Crystal record: FeOs3In12 (Amm2)

This crystal was derived from RuIn3 (P-4n2) by replacing Ru by Os, then replacing 25% of the Os by Fe in an ordered pattern.

How was it computed?
Structure relaxed by r2SCAN in the program VASP. Also run on that structure: the hybrid HSE06 (VASP). Relaxed separately: PBEsol (GPAW).

Computing times, on virtual CPUs of a shared Intel Xeon server
Method | k-points | One run
r2SCAN (VASP) | 5×5×5 | not given
PBEsol (GPAW) | 5×5×5 | 3.9 min on 8 CPUs
rSCAN (VASP) | 5×5×5 | not given
TM (VASP) | 5×5×5 | not given
HSE06 (VASP) | 3×3×3 | not given
PBEsol+DMFT (w2dynamics) | 6×6×6 | not given
One run is the wall time to compute the 16-atom cell from scratch, at fixed geometry with those k-points, plus any analysis of its bands, orbitals and charges, which differs between methods. DMFT's k-points and times are for primitive cells, which can have fewer atoms, and one run covers its bands and all the iterations of its loop.

The properties listed below are for a state with no moment on Fe. Spin-orbit coupling is left out of the properties listed below, though the crystal holds Os. Optical values are for the mean permittivity over polarisations, from direct transitions, broadened by 0.1 eV or more, and lack excitons, local fields and phonons. They have a k-mesh of their own (8×8×8), which can leave them a few per cent off. For HSE06 they come from the transitions of r2SCAN, all moved by the difference between the direct gaps, which can jump by a few tenths of an eV where that gap changes its k-point or its bands. The onset of absorption is not the band gap. In tests on known crystals, it was typically 23% too low in PBEsol and 8% too low in r2SCAN, but 9% too high with the hybrid HSE06.

Where are the atoms?
The crystal is orthorhombic (Amm2). Its primitive cell in extended XYZ format, in Å:
16
Lattice="6.9869 -0.0149 0 -0.0149 6.9869 0 0 0 7.3165" pbc="T T T"
Fe 1.09 2.396 1.829
Os 2.382 5.896 5.487
Os 5.897 4.561 1.829
Os 4.577 1.089 5.487
In 0.047 0.037 1.829
In 6.964 6.967 5.487
In 3.491 3.494 5.487
In 3.449 3.439 1.829
In 1.087 4.548 3.538
In 4.556 5.902 3.735
In 5.925 2.384 3.538
In 2.37 1.116 3.729
In 2.37 1.116 7.245
In 5.925 2.384 0.12
In 4.556 5.902 7.24
In 1.087 4.548 0.12

What is known of its stability?
At 0 K, the machine-learned potential PET-OMat-S finds no imaginary vibration at the zone centre.

What does the calculation predict?
Property | r2SCAN | HSE06 | PBEsol
Band gap (eV) | 0.46 | 0.75 | 0.20
Formation energy (eV/atom) | −0.023 | n/a | 0.019
Volume per atom (Å³) | 22.32 | n/a | 21.72
Onset of strong absorption (10 per μm), in eV | 1.03 | 1.46 | 0.85
Reflectance at 589 nm (%) | 46.3 | 43.5 | 47.8

In r2SCAN the gap is indirect; the valence edge is mainly Os d and In p; the conduction edge is mainly Fe d and In p. Dynamical mean-field theory (PBEsol+DMFT in w2dynamics; U = 6.6 eV and J = 0.82 eV on Fe d) describes the paramagnet at 600 K. Such results depend on U and J. The paramagnet is a semimetal, or has a gap too narrow to survive at this temperature. It has no large unscreened d moment.